Relaxed structures: YSc2AlN4

In YSc2AlN4, a fraction x of the Al atoms was replaced by In. Every composition used one cell of 16 atoms with 2 of these sites, and the atoms and the lattice relaxed.

YSc2InN4 (Pmmm), relaxed in LDA (VASP):
{"group": "Pmmm", "cell": {"a": 3.252, "b": 4.636, "c": 6.415}, "sites": [["In", "1c", 0, 0, 0.5], ["N", "1e", 0, 0.5, 0], ["N", "1g", 0, 0.5, 0.5], ["N", "2s", 0.5, 0, 0.2531], ["Sc", "2t", 0.5, 0.5, 0.2553], ["Y", "1a", 0, 0, 0]]}
